Mn3PO7 (R3m)

Mn3PO7 was built from Fe3PO7 (R3m) by replacing Fe by Mn.

Structure relaxed by PBEsol in a DFT program. Relaxed separately: the machine-learned potential MACE-MPA-0 and r2SCAN.

Computing times, on virtual CPUs of a shared Intel Xeon (Granite Rapids) server
Method | k-points | One run
PBEsol | 6×6×6 | 2.7 min on 1 CPU
r2SCAN | 6×6×6 | 2.6 min on 2 CPUs
HSE06 | 4×4×4 | 3 min on 6 CPUs
MACE-MPA-0 | n/a | under 1 s on 1 CPU
One run is the wall time to compute the 11-atom cell from scratch, at fixed geometry with those k-points, plus any analysis of its bands, orbitals and charges, which differs between methods.

A machine-learned potential finds that this structure, once disturbed, distorts and gains at least 49 meV per atom. The density of states is a broadened average over interpolated bands, and can be 20% or more from the value at the Fermi level itself. PBEsol often misses the gap of magnetic compounds like this one. The formation energy's elemental references include antiferromagnetic fcc Mn and orthorhombic P. Bulk Mn3PO7 was computed with parallel spins. At its relaxed geometry under PBEsol, the lower of two antiparallel starts ends within 15 meV per magnetic atom, so the true order is left open.

Property | PBEsol | MACE-MPA-0 | r2SCAN
Formation energy (eV/atom) | −1.766 | n/a | n/a
Spin moment per atom (μB) | 1.09 | n/a | 1.09
Volume per atom (Å³) | 11.45 | 12.35 | 11.57
Bulk modulus (GPa) | n/a | 118 | n/a
Density of states within 0.4 eV of E_F (states/eV per atom) | 0.33 | n/a | 0.29

It has no band gap in PBEsol, and the states at the Fermi level are mainly Mn d and O p.

At 0 K, PBEsol finds it unstable, with imaginary vibration at the zone centre (down to 64i cm⁻¹).

The crystal is trigonal (R3m). Its primitive cell in fractional coordinates:
a, b, c = 5.145, 5.145, 5.145 Å; α, β, γ = 101.88°, 101.88°, 101.88°
O 0.1679 0.8475 0.1679
O 0.8475 0.1679 0.1679
O 0.1679 0.1679 0.8475
O 0.5946 0.2329 0.5946
O 0.7677 0.7677 0.7677
O 0.2329 0.5946 0.5946
O 0.5946 0.5946 0.2329
P 0.0037 0.0037 0.0037
Mn 0.8565 0.4644 0.4644
Mn 0.4644 0.8565 0.4644
Mn 0.4644 0.4644 0.8565